Trigonal Si7C5Ge2 from first principles

The starting structure is that of SiC (F-43m), with 2/7 of the C replaced by Ge in one ordered arrangement.

Our DFT code relaxed the cell in r2SCAN+rVV10, with our DFT code's soft PAW datasets, plane waves to 500 eV, Gaussian smearing of 0.1 eV. A copy was also relaxed with rVV10 (Quantum ESPRESSO) and LDA (our DFT code).

Computing times, on virtual CPUs of a shared Intel Xeon server
Method | k-points | One run
r2SCAN+rVV10 (our DFT code) | 12×12×12 | 2 min on 12 CPUs
r2SCAN+rVV10 (VASP) | 12×12×12 | not given
rVV10 (Quantum ESPRESSO) | 12×12×12 | not given
LDA (our DFT code) | 12×12×12 | 68 s on 4 CPUs
r2SCAN (our DFT code) | 12×12×12 | 3.5 min on 4 CPUs
HSE06 (our DFT code) | 11×11×11 | 25 min on 16 CPUs
One run is the wall time to compute the 14-atom cell from scratch, at fixed geometry with those k-points, plus any analysis of its bands, orbitals and charges, which differs between methods.

A machine-learned potential finds that this structure, once disturbed, distorts and gains at least 69 meV per atom. The formation energy's elemental references include diamond-cubic C. The density of states is a broadened average over interpolated bands, and can be 20% or more from the value at the Fermi level itself.

Formation energy (eV/atom): r2SCAN+rVV10 gives 0.064, rVV10 gives 0.088, LDA gives 0.059
Volume per atom (Å³): r2SCAN+rVV10 gives 13.24, rVV10 gives 14.02, LDA gives 12.77
Density of states within 0.4 eV of E_F (states/eV per atom): r2SCAN+rVV10 gives 0.17, rVV10 gives 0.21, LDA gives 0.18

It has no band gap in r2SCAN+rVV10, and the states at the Fermi level are mainly Si p and Ge p. It has none in HSE06 either.

In r2SCAN+rVV10 it is unstable against its elements.

data_Si7C5Ge2
_symmetry_space_group_name_H-M 'R3m'
_symmetry_Int_Tables_number 160
_cell_length_a 3.026
_cell_length_b 3.026
_cell_length_c 70.111
_cell_angle_alpha 90
_cell_angle_beta 90
_cell_angle_gamma 120
loop_
_atom_site_label
_atom_site_fract_x
_atom_site_fract_y
_atom_site_fract_z
C1 0 0 0.7145
C2 0 0 0.16
C3 0 0 0.8627
C4 0 0 0.5653
C5 0 0 0.2679
Si1 0 0 0.0389
Si2 0 0 0.7416
Si3 0 0 0.4841
Si4 0 0 0.1869
Si5 0 0 0.8895
Si6 0 0 0.5921
Si7 0 0 0.2949
Ge1 0 0 0.0029
Ge2 0 0 0.4487